Relaxed structures: BN

A uniaxial stress strained BN along [11-20]. Positive strain is tensile. The atoms and the rest of the lattice relaxed, so that the only stress is the imposed one.

BN (P63/mmc), -0.5% uniaxial strain along [11-20], relaxed in r2SCAN+rVV10 (VASP):
{"group": "Cmcm", "cell": {"a": 2.49, "b": 4.339, "c": 6.462}, "sites": [["B", "4c", 0, 0.3328, 0.25], ["N", "4c", 0, 0.3342, 0.75]]}

BN (P63/mmc), -0.5% uniaxial strain along [11-20], relaxed in rev-vdW-DF2 (VASP):
{"group": "Cmcm", "cell": {"a": 2.498, "b": 4.354, "c": 6.501}, "sites": [["B", "4c", 0, 0.333, 0.25], ["N", "4c", 0, 0.3341, 0.75]]}

BN (P63/mmc), +0.5% uniaxial strain along [11-20], relaxed in r2SCAN+rVV10 (VASP):
{"group": "Cmcm", "cell": {"a": 2.515, "b": 4.33, "c": 6.462}, "sites": [["B", "4c", 0, 0.3339, 0.75], ["N", "4c", 0, 0.3324, 0.25]]}

BN (P63/mmc), +0.5% uniaxial strain along [11-20], relaxed in rev-vdW-DF2 (VASP):
{"group": "Cmcm", "cell": {"a": 2.524, "b": 4.344, "c": 6.5}, "sites": [["B", "4c", 0, 0.3337, 0.75], ["N", "4c", 0, 0.3326, 0.25]]}

BN (P63/mmc), +1% uniaxial strain along [11-20], relaxed in r2SCAN+rVV10 (VASP):
{"group": "Cmcm", "cell": {"a": 2.527, "b": 4.325, "c": 6.461}, "sites": [["B", "4c", 0, 0.3349, 0.75], ["N", "4c", 0, 0.331, 0.25]]}

BN (P63/mmc), +1% uniaxial strain along [11-20], relaxed in rev-vdW-DF2 (VASP):
{"group": "Cmcm", "cell": {"a": 2.536, "b": 4.34, "c": 6.497}, "sites": [["B", "4c", 0, 0.334, 0.75], ["N", "4c", 0, 0.3318, 0.25]]}

BN (P63/mmc), +1% uniaxial strain along [11-20], relaxed in LDA (Quantum ESPRESSO):
{"group": "Cmcm", "cell": {"a": 2.517, "b": 4.306, "c": 6.469}, "sites": [["B", "4c", 0, 0.3351, 0.75], ["N", "4c", 0, 0.3307, 0.25]]}

BN (P63/mmc), +1% uniaxial strain along [11-20], other dimensions held, relaxed in r2SCAN+rVV10 (VASP):
{"group": "Cmcm", "cell": {"a": 2.527, "b": 4.334, "c": 6.462}, "sites": [["B", "4c", 0, 0.3343, 0.75], ["N", "4c", 0, 0.3317, 0.25]]}

BN (P63/mmc), +1% uniaxial strain along [11-20], other dimensions held, relaxed in rev-vdW-DF2 (VASP):
{"group": "Cmcm", "cell": {"a": 2.536, "b": 4.349, "c": 6.501}, "sites": [["B", "4c", 0, 0.3339, 0.75], ["N", "4c", 0, 0.3321, 0.25]]}

BN (P63/mmc), +1% uniaxial strain along [11-20], other dimensions held, relaxed in LDA (Quantum ESPRESSO):
{"group": "Cmcm", "cell": {"a": 2.517, "b": 4.316, "c": 6.473}, "sites": [["B", "4c", 0, 0.3345, 0.75], ["N", "4c", 0, 0.3314, 0.25]]}
